Crystal record: Al7P4As3 (R3)

This crystal was built from Al7P4Sb3 (R3; itself made from AlP by substitution) by replacing Sb by As.

Structure relaxed by r2SCAN in the program VASP. Also run on that structure: the hybrid HSE06 (VASP). Relaxed separately: PBEsol (VASP).

Computing times, on virtual CPUs of a shared Intel Xeon server
Method | k-points | One run
r2SCAN (VASP) | 4×4×4 | 3.7 min on 1 CPU
PBEsol (VASP) | 4×4×4 | 46 s on 1 CPU
revTPSS (VASP) | 4×4×4 | 3.1 min on 1 CPU
HSE06 (VASP) | 2×2×2 | 1.8 min on 1 CPU
RS-DDH (VASP) | 2×2×2 | 1.9 min on 1 CPU
One run is the wall time to compute the 14-atom cell from scratch, at fixed geometry with those k-points, plus any analysis of its bands, orbitals and charges, which differs between methods. One run of RS-DDH (VASP) leaves out the run for its permittivity.

The formation energy's elemental references include orthorhombic P.

The crystal is trigonal (R3). Its primitive cell in POSCAR format:
Al7P4As3
1.0
1.1324 -4.2454 5.1986
-6.8067 0.0027 0
1.1324 -4.2454 -5.1986
Al P As
7 4 3
Direct
0.9979 0.9979 0.9979
0.7205 0.4286 0.8656
0.4286 0.8656 0.7205
0.1452 0.2769 0.5654
0.8656 0.7205 0.4286
0.5654 0.1452 0.2769
0.2769 0.5654 0.1452
0.9653 0.6812 0.1084
0.6812 0.1084 0.9653
0.1084 0.9653 0.6812
0.245 0.245 0.245
0.3929 0.5347 0.8225
0.8225 0.3929 0.5347
0.5347 0.8225 0.3929

Property | r2SCAN | HSE06 | PBEsol
Band gap (eV) | 1.84 | 2.20 | 1.37
Formation energy (eV/atom) | −0.695 | n/a | −0.511
Volume per atom (Å³) | 21.46 | n/a | 21.47
Mean static permittivity | n/a | n/a | 11.0
Bulk modulus (GPa) | 85 | n/a | 80

In r2SCAN the gap is indirect; the valence edge is mainly As p and P p; the conduction edge is mainly Al p and P s.

At 0 K, PBEsol finds no imaginary vibration at the zone centre.